Computed properties of Pt5B2 (C2/c)

The starting structure is a calculated one from the Alexandria database (agm005531674).

We optimised the atoms and lattice with plane-wave r2SCAN in our DFT code, keeping the symmetry. We then ran the hybrid HSE06 (our DFT code) on the result. For comparison we relaxed it with PBEsol (our DFT code) and the machine-learned potential PET-OMat-S.

Computing times, on virtual CPUs of a shared AMD EPYC server
Method | k-points | One run
r2SCAN (our DFT code) | 7×7×5 | 2.4 min on 1 CPU
r2SCAN (VASP) | 7×7×5 | not given
PBEsol (our DFT code) | 7×7×5 | 2.4 min on 2 CPUs
r2SCAN+SOC (our DFT code) | 7×7×5 | 1.7 min on 4 CPUs
HSE06 (our DFT code) | 7×7×5 | 63 s on 12 CPUs
PET-OMat-S | n/a | under 1 s on 1 CPU
One run is the wall time to compute the 14-atom cell from scratch, at fixed geometry with those k-points, plus any analysis of its bands, orbitals and charges, which differs between methods.

HSE06 tends to make a metal's bands too wide and its moments too large, so a GGA is often nearer to measurement. The density of states is a broadened average over interpolated bands, and can be 20% or more from the value at the Fermi level itself.

data_Pt5B2
_symmetry_space_group_name_H-M 'C2/c'
_symmetry_Int_Tables_number 15
_cell_length_a 13.706
_cell_length_b 4.795
_cell_length_c 5.87
_cell_angle_alpha 90
_cell_angle_beta 103.21
_cell_angle_gamma 90
loop_
_atom_site_label
_atom_site_fract_x
_atom_site_fract_y
_atom_site_fract_z
B1 0.1471 0.2594 0.2902
Pt1 0 0.0765 0.25
Pt2 0.4082 0.1018 0.0559
Pt3 0.1972 0.1164 0.6491

Property | Method and value
Formation energy (eV/atom) | r2SCAN gives −0.222, PBEsol gives −0.201, PET-OMat-S gives −0.209
Volume per atom (Å³) | r2SCAN gives 13.42, PBEsol gives 13.20, PET-OMat-S gives 13.65
Bulk modulus (GPa) | PBEsol gives 254, PET-OMat-S gives 224
Density of states within 0.4 eV of E_F (states/eV per atom) | r2SCAN gives 0.35, HSE06 gives 0.28, PBEsol gives 0.37
Shear modulus (GPa) | PBEsol gives 37, PET-OMat-S gives 36
Debye temperature from elasticity (K) | PBEsol gives 206, PET-OMat-S gives 203

It has no band gap in r2SCAN, and the states at the Fermi level are mainly Pt d. It has none in HSE06 either.

At 0 K, PBEsol finds no imaginary vibration at the zone centre.